Tetragonal LuNiGa5 from first principles

LuNiGa5 was built from ScNiGa5 (P4/mmm) by replacing Sc by Lu.

PBEsol: plane-wave DFT (our DFT code), gave the structure
HSE06: hybrid DFT (our DFT code), relaxed for itself
SevenNet-0: machine-learned potential, relaxed for itself
optB86b-vdW: plane-wave DFT (VASP), relaxed for itself

Computing times, on virtual CPUs of a shared Intel Xeon server
Method | k-points | One run
PBEsol (our DFT code) | 9×9×6 | 84 s on 1 CPU
optB86b-vdW (VASP) | 9×9×6 | not given
r2SCAN (our DFT code) | 9×9×6 | 1.7 min on 1 CPU
mBEEF (VASP) | 9×9×6 | not given
HSE06 (our DFT code) | 7×7×5 | 80 s on 4 CPUs
SevenNet-0 | n/a | under 1 s on 1 CPU
PBEsol+DMFT (w2dynamics) | 10×10×6 | not given
One run is the wall time to compute the 7-atom cell from scratch, at fixed geometry with those k-points, plus any analysis of its bands, orbitals and charges, which differs between methods. DMFT's k-points and times are for primitive cells, which can have fewer atoms, and one run covers its bands and all the iterations of its loop.

The properties listed below are for a state with no moment on Ni. HSE06 tends to make a metal's bands too wide and its moments too large, so a GGA is often nearer to measurement. The density of states is a broadened average over interpolated bands, and can be 20% or more from the value at the Fermi level itself.

The crystal is tetragonal (P4/mmm). Its primitive cell in POSCAR format:
LuNiGa5
1.0
4.1631 0 0
0 4.1631 0
0 0 6.5985
Lu Ni Ga
1 1 5
Direct
0 0 0
0 0 0.5
0.5 0.5 0
0 0.5 0.3036
0 0.5 0.6964
0.5 0 0.3036
0.5 0 0.6964

Property | Method and value
Formation energy (eV/atom) | PBEsol gives −0.481, HSE06 gives −0.475, SevenNet-0 gives −0.456, optB86b-vdW gives −0.453
Volume per atom (Å³) | PBEsol gives 16.34, HSE06 gives 16.87, SevenNet-0 gives 17.30, optB86b-vdW gives 16.75
Bulk modulus (GPa) | PBEsol gives 94, HSE06 gives 88, SevenNet-0 gives 72
Density of states at E_F (states/eV per atom) | PBEsol gives 0.37, HSE06 gives 0.34, optB86b-vdW gives 0.38
Shear modulus (GPa) | PBEsol gives 50, HSE06 gives 45, SevenNet-0 gives 21
Debye temperature from elasticity (K) | PBEsol gives 318, HSE06 gives 304, SevenNet-0 gives 212
Highest phonon at Γ (cm⁻¹) | PBEsol gives 247, HSE06 gives 236, SevenNet-0 gives 230

It has no band gap in PBEsol. It has none in HSE06 either. Dynamical mean-field theory (PBEsol+DMFT in w2dynamics; U = 8.5 eV and J = 0.93 eV on Ni d; no 4f states) describes the paramagnet at 600 K. Such results depend on U and J. The paramagnet is a Fermi liquid. It has a mass enhancement of 1.0 and no large unscreened d moment.

At 0 K, PBEsol finds no imaginary vibration at the zone centre, though SevenNet-0 finds a vibration that is very soft or unstable.